Relaxed structures: Ta2C

In Ta2C, one Ta atom in 18 was replaced by Na or In. All runs used one cell of 27 atoms, in which the atoms and the lattice relaxed.

Ta2C (P-3m1), relaxed in BEEF-vdW (VASP):
{"group": "P-3m1", "cell": {"a": 3.12, "c": 4.966}, "sites": [["C", "1a", 0, 0, 0], ["Ta", "2d", "1/3", "2/3", 0.2538]]}

Na substituting for Ta in Ta2C (P-3m1), 1 in 18, relaxed in r2SCAN (our DFT code):
{"group": "R3m", "cell": {"a": 9.355, "c": 14.86}, "sites": [["C", "9b", 0.2171, 0.4341, 0.7821], ["C", "9b", 0.2215, 0.4431, 0.4429], ["C", "9b", 0.2221, 0.4441, 0.1114], ["Na", "3a", 0, 0, 0.0209], ["Ta", "3a", 0, 0, 0.3624], ["Ta", "3a", 0, 0, 0.6913], ["Ta", "9b", 0.109, 0.5545, 0.1959], ["Ta", "9b", 0.1096, 0.2193, 0.8612], ["Ta", "9b", 0.1098, 0.2196, 0.1941], ["Ta", "18c", 0.0025, 0.3355, 0.6938]]}

Na substituting for Ta in Ta2C (P-3m1), 1 in 18, relaxed in PBEsol (our DFT code):
{"group": "R3m", "cell": {"a": 9.306, "c": 14.791}, "sites": [["C", "9b", 0.2174, 0.4348, 0.4484], ["C", "9b", 0.2216, 0.4431, 0.1096], ["C", "9b", 0.222, 0.4439, 0.7783], ["Na", "3a", 0, 0, 0.687], ["Ta", "3a", 0, 0, 0.0295], ["Ta", "3a", 0, 0, 0.3583], ["Ta", "9b", 0.1092, 0.5546, 0.8623], ["Ta", "9b", 0.1096, 0.2192, 0.5276], ["Ta", "9b", 0.1097, 0.2195, 0.8609], ["Ta", "18c", 0.0022, 0.3354, 0.3606]]}

Na substituting for Ta in Ta2C (P-3m1), 1 in 18, relaxed in BEEF-vdW (VASP):
{"group": "R3m", "cell": {"a": 9.386, "c": 14.925}, "sites": [["C", "9b", 0.2174, 0.4349, 0.7818], ["C", "9b", 0.2216, 0.4432, 0.4429], ["C", "9b", 0.222, 0.4441, 0.1115], ["Na", "3a", 0, 0, 0.0203], ["Ta", "3a", 0, 0, 0.3625], ["Ta", "3a", 0, 0, 0.6915], ["Ta", "9b", 0.1092, 0.5546, 0.1958], ["Ta", "9b", 0.1097, 0.2195, 0.8611], ["Ta", "9b", 0.1099, 0.2197, 0.1944], ["Ta", "18c", 0.0022, 0.3353, 0.6938]]}

In substituting for Ta in Ta2C (P-3m1), 1 in 18, relaxed in r2SCAN (our DFT code):
{"group": "R3m", "cell": {"a": 9.354, "c": 14.892}, "sites": [["C", "9b", 0.2183, 0.4366, 0.4485], ["C", "9b", 0.222, 0.444, 0.7786], ["C", "9b", 0.2222, 0.4444, 0.1103], ["In", "3a", 0, 0, 0.677], ["Ta", "3a", 0, 0, 0.0295], ["Ta", "3a", 0, 0, 0.3586], ["Ta", "9b", 0.11, 0.2199, 0.8619], ["Ta", "9b", 0.1101, 0.555, 0.8628], ["Ta", "9b", 0.1109, 0.2218, 0.5272], ["Ta", "18c", 0.0002, 0.3316, 0.6944]]}

In substituting for Ta in Ta2C (P-3m1), 1 in 18, relaxed in PBEsol (our DFT code):
{"group": "R3m", "cell": {"a": 9.307, "c": 14.823}, "sites": [["C", "9b", 0.2185, 0.437, 0.4483], ["C", "9b", 0.2219, 0.4439, 0.7787], ["C", "9b", 0.2222, 0.4444, 0.1103], ["In", "3a", 0, 0, 0.6773], ["Ta", "3a", 0, 0, 0.0299], ["Ta", "3a", 0, 0, 0.3587], ["Ta", "9b", 0.1099, 0.2199, 0.8618], ["Ta", "9b", 0.1102, 0.5551, 0.8627], ["Ta", "9b", 0.1108, 0.2215, 0.527], ["Ta", "18c", 0.0003, 0.3317, 0.6946]]}

In substituting for Ta in Ta2C (P-3m1), 1 in 18, relaxed in BEEF-vdW (VASP):
{"group": "R3m", "cell": {"a": 9.387, "c": 14.958}, "sites": [["C", "9b", 0.2185, 0.437, 0.7816], ["C", "9b", 0.222, 0.444, 0.1121], ["C", "9b", 0.2222, 0.4444, 0.4437], ["In", "3a", 0, 0, 0.0105], ["Ta", "3a", 0, 0, 0.363], ["Ta", "3a", 0, 0, 0.6919], ["Ta", "9b", 0.11, 0.22, 0.1954], ["Ta", "9b", 0.1101, 0.5551, 0.1962], ["Ta", "9b", 0.111, 0.222, 0.8604], ["Ta", "18c", 0.0003, 0.3319, 0.0277]]}
